Relaxed structures: KLuO2

In KLuO2, every Lu atom was replaced by In or Tl. Each began in the structure of KLuO2, and the atoms and the lattice relaxed within its symmetry.

KLuO2 (R-3m), relaxed in PBEsol+D4 (our DFT code):
{"group": "R-3m", "cell": {"a": 3.347, "c": 18.318}, "sites": [["K", "3a", 0, 0, 0], ["Lu", "3b", 0, 0, 0.5], ["O", "6c", 0, 0, 0.2287]]}

KLuO2 (R-3m), relaxed in SCAN+rVV10 (VASP):
{"group": "R-3m", "cell": {"a": 3.357, "c": 18.417}, "sites": [["K", "3a", 0, 0, 0], ["Lu", "3b", 0, 0, 0.5], ["O", "6c", 0, 0, 0.2286]]}

KLuO2 (R-3m), relaxed in SCAN (VASP):
{"group": "R-3m", "cell": {"a": 3.366, "c": 18.496}, "sites": [["K", "3a", 0, 0, 0], ["Lu", "3b", 0, 0, 0.5], ["O", "6c", 0, 0, 0.2283]]}

KLuO2 (R-3m), relaxed in B3LYP (our DFT code):
{"group": "R-3m", "cell": {"a": 3.417, "c": 18.698}, "sites": [["K", "3a", 0, 0, 0], ["Lu", "3b", 0, 0, 0.5], ["O", "6c", 0, 0, 0.2278]]}

KLuO2 (R-3m), relaxed in optB88-vdW (CP2K):
{"group": "R-3m", "cell": {"a": 3.383, "c": 18.461}, "sites": [["K", "3a", 0, 0, 0], ["Lu", "3b", 0, 0, 0.5], ["O", "6c", 0, 0, 0.2287]]}

KInO2 (R-3m), relaxed in PBEsol+D4 (our DFT code):
{"group": "R-3m", "cell": {"a": 3.299, "c": 18.075}, "sites": [["In", "3b", 0, 0, 0.5], ["K", "3a", 0, 0, 0], ["O", "6c", 0, 0, 0.2297]]}

KInO2 (R-3m), relaxed in SCAN+rVV10 (VASP):
{"group": "R-3m", "cell": {"a": 3.306, "c": 18.174}, "sites": [["In", "3b", 0, 0, 0.5], ["K", "3a", 0, 0, 0], ["O", "6c", 0, 0, 0.229]]}

KInO2 (R-3m), relaxed in SCAN (VASP):
{"group": "R-3m", "cell": {"a": 3.313, "c": 18.232}, "sites": [["In", "3b", 0, 0, 0.5], ["K", "3a", 0, 0, 0], ["O", "6c", 0, 0, 0.2288]]}

KInO2 (R-3m), relaxed in HSE06 (our DFT code):
{"group": "R-3m", "cell": {"a": 3.308, "c": 18.332}, "sites": [["In", "3b", 0, 0, 0.5], ["K", "3a", 0, 0, 0], ["O", "6c", 0, 0, 0.2281]]}

KInO2 (R-3m), relaxed in B3LYP (our DFT code):
{"group": "R-3m", "cell": {"a": 3.348, "c": 18.455}, "sites": [["In", "3b", 0, 0, 0.5], ["K", "3a", 0, 0, 0], ["O", "6c", 0, 0, 0.2281]]}

KInO2 (R-3m), relaxed in optB88-vdW (CP2K):
{"group": "R-3m", "cell": {"a": 3.362, "c": 18.292}, "sites": [["In", "3b", 0, 0, 0.5], ["K", "3a", 0, 0, 0], ["O", "6c", 0, 0, 0.2299]]}

KTlO2 (R-3m), relaxed in PBEsol+D4 (our DFT code):
{"group": "R-3m", "cell": {"a": 3.432, "c": 18.055}, "sites": [["K", "3a", 0, 0, 0], ["O", "6c", 0, 0, 0.233], ["Tl", "3b", 0, 0, 0.5]]}

KTlO2 (R-3m), relaxed in SCAN+rVV10 (VASP):
{"group": "R-3m", "cell": {"a": 3.44, "c": 18.179}, "sites": [["K", "3a", 0, 0, 0], ["O", "6c", 0, 0, 0.2324], ["Tl", "3b", 0, 0, 0.5]]}

KTlO2 (R-3m), relaxed in SCAN (VASP):
{"group": "R-3m", "cell": {"a": 3.448, "c": 18.259}, "sites": [["K", "3a", 0, 0, 0], ["O", "6c", 0, 0, 0.2322], ["Tl", "3b", 0, 0, 0.5]]}

KTlO2 (R-3m), relaxed in B3LYP (our DFT code):
{"group": "R-3m", "cell": {"a": 3.485, "c": 18.485}, "sites": [["K", "3a", 0, 0, 0], ["O", "6c", 0, 0, 0.2311], ["Tl", "3b", 0, 0, 0.5]]}

KTlO2 (R-3m), relaxed in optB88-vdW (CP2K):
{"group": "R-3m", "cell": {"a": 3.514, "c": 18.274}, "sites": [["K", "3a", 0, 0, 0], ["O", "6c", 0, 0, 0.234], ["Tl", "3b", 0, 0, 0.5]]}

KInO2 (R-3m), held on the lattice of KLuO2, relaxed in r2SCAN (our DFT code):
{"group": "R-3m", "cell": {"a": 3.372, "c": 18.537}, "sites": [["In", "3b", 0, 0, 0.5], ["K", "3a", 0, 0, 0], ["O", "6c", 0, 0, 0.2274]]}

KInO2 (R-3m), held on the lattice of KLuO2, relaxed in PBEsol (VASP):
{"group": "R-3m", "cell": {"a": 3.364, "c": 18.44}, "sites": [["In", "3b", 0, 0, 0.5], ["K", "3a", 0, 0, 0], ["O", "6c", 0, 0, 0.2282]]}

KInO2 (R-3m), held on the lattice of KLuO2, relaxed in PBEsol+D4 (our DFT code):
{"group": "R-3m", "cell": {"a": 3.347, "c": 18.318}, "sites": [["In", "3b", 0, 0, 0.5], ["K", "3a", 0, 0, 0], ["O", "6c", 0, 0, 0.2286]]}

KInO2 (R-3m), held on the lattice of KLuO2, relaxed in SCAN+rVV10 (VASP):
{"group": "R-3m", "cell": {"a": 3.357, "c": 18.418}, "sites": [["In", "3b", 0, 0, 0.5], ["K", "3a", 0, 0, 0], ["O", "6c", 0, 0, 0.2279]]}

KInO2 (R-3m), held on the lattice of KLuO2, relaxed in SCAN (VASP):
{"group": "R-3m", "cell": {"a": 3.366, "c": 18.495}, "sites": [["In", "3b", 0, 0, 0.5], ["K", "3a", 0, 0, 0], ["O", "6c", 0, 0, 0.2276]]}

KInO2 (R-3m), held on the lattice of KLuO2, relaxed in HSE06 (our DFT code):
{"group": "R-3m", "cell": {"a": 3.387, "c": 18.57}, "sites": [["In", "3b", 0, 0, 0.5], ["K", "3a", 0, 0, 0], ["O", "6c", 0, 0, 0.2266]]}

KInO2 (R-3m), held on the lattice of KLuO2, relaxed in B3LYP (our DFT code):
{"group": "R-3m", "cell": {"a": 3.417, "c": 18.699}, "sites": [["In", "3b", 0, 0, 0.5], ["K", "3a", 0, 0, 0], ["O", "6c", 0, 0, 0.2268]]}

KInO2 (R-3m), held on the lattice of KLuO2, relaxed in optB88-vdW (CP2K):
{"group": "R-3m", "cell": {"a": 3.383, "c": 18.462}, "sites": [["In", "3b", 0, 0, 0.5], ["K", "3a", 0, 0, 0], ["O", "6c", 0, 0, 0.2295]]}
